Crystal record: HgIn2SnI4 (C2/m)

This crystal was derived from HgTl2SnI4 (C2/m) by replacing Tl by In.

Method
Our DFT code relaxed the cell in r2SCAN, with our DFT code's soft PAW datasets, plane waves to 500 eV, Gaussian smearing of 0.02 eV. A copy was also relaxed with the hybrid HSE06 (VASP) and PBEsol (our DFT code).

Computing times, on virtual CPUs of a shared AMD EPYC server
Method | k-points | One run
r2SCAN (our DFT code) | 5×5×3 | 64 s on 1 CPU
PBEsol (our DFT code) | 5×5×3 | 39 s on 1 CPU
r2SCAN+SOC (our DFT code) | 5×5×3 | 2.3 min on 2 CPUs
RS-DDH (our DFT code) | 3×3×2 | 66 s on 1 CPU
HSE06 (VASP) | 3×3×2 | not given
One run is the wall time to compute the 8-atom cell from scratch, at fixed geometry with those k-points, plus any analysis of its bands, orbitals and charges, which differs between methods. One run of RS-DDH (our DFT code) leaves out the run for its permittivity. Semilocal runs correct the energies, forces and stresses of HSE06 (VASP) for a coarse k-mesh, and a single run's time leaves them out.

Spin-orbit coupling is left out of the properties listed below, though the crystal holds Hg and I. The formation energy's elemental references include the I2 molecule. The HSE06 k-mesh is coarse, which can put its gap about 0.05 eV off.

Structure
Monoclinic, C2/m (No. 12), with a = 14.222 Å, b = 4.680 Å, c = 10.100 Å, β = 113.4°
Sn 2d (0, 1/2, 1/2)
I 4i (0.1240, 0, 0.4282), 4i (0.3395, 0, 0.1758)
Hg 2a (0, 0, 0)
In 4i (0.6780, 0, 0.1877)

Sn has 6 I at 3.16 to 3.18 Å.

Properties
Property | Method and value
Band gap (eV) | r2SCAN gives 1.37, HSE06 gives 1.92, PBEsol gives 0.72
Formation energy (eV/atom) | r2SCAN gives −0.573, HSE06 gives −0.512, PBEsol gives −0.537
Volume per atom (Å³) | r2SCAN gives 38.56, HSE06 gives 40.18, PBEsol gives 35.30
Bulk modulus (GPa) | PBEsol gives 20
Harmonic-mean electron mass (m_e) | r2SCAN gives 0.316, HSE06 gives 0.319, PBEsol gives 0.230
Harmonic-mean hole mass (m_e) | r2SCAN gives 0.36, PBEsol gives 0.28

In r2SCAN the gap is indirect; the valence edge is mainly I p and In s. BLYP in the program VASP has no result, as it relaxes the crystal to another structure.

Stability
At 0 K, r2SCAN finds a vibration that is very soft or unstable.